Relaxed structures: Sc2InO

Hydrostatic pressure was applied to Sc2InO. The atoms and the lattice relaxed at each pressure.

Sc2InO (R-3m), at 1.5 GPa, relaxed in r2SCAN (VASP):
{"group": "R-3m", "cell": {"a": 3.268, "c": 21.564}, "sites": [["In", "3a", 0, 0, 0], ["O", "3b", 0, 0, 0.5], ["Sc", "6c", 0, 0, 0.222]]}

Sc2InO (R-3m), at 1.5 GPa, relaxed in PBEsol (VASP):
{"group": "R-3m", "cell": {"a": 3.235, "c": 21.407}, "sites": [["In", "3a", 0, 0, 0], ["O", "3b", 0, 0, 0.5], ["Sc", "6c", 0, 0, 0.2216]]}

Sc2InO (R-3m), at 3 GPa, relaxed in r2SCAN (VASP):
{"group": "R-3m", "cell": {"a": 3.254, "c": 21.48}, "sites": [["In", "3a", 0, 0, 0], ["O", "3b", 0, 0, 0.5], ["Sc", "6c", 0, 0, 0.2221]]}

Sc2InO (R-3m), at 3 GPa, relaxed in PBEsol (VASP):
{"group": "R-3m", "cell": {"a": 3.221, "c": 21.327}, "sites": [["In", "3a", 0, 0, 0], ["O", "3b", 0, 0, 0.5], ["Sc", "6c", 0, 0, 0.2217]]}

Sc2InO (R-3m), at 4.5 GPa, relaxed in r2SCAN (VASP):
{"group": "R-3m", "cell": {"a": 3.24, "c": 21.399}, "sites": [["In", "3a", 0, 0, 0], ["O", "3b", 0, 0, 0.5], ["Sc", "6c", 0, 0, 0.2223]]}

Sc2InO (R-3m), at 4.5 GPa, relaxed in PBEsol (VASP):
{"group": "R-3m", "cell": {"a": 3.208, "c": 21.24}, "sites": [["In", "3a", 0, 0, 0], ["O", "3b", 0, 0, 0.5], ["Sc", "6c", 0, 0, 0.2219]]}
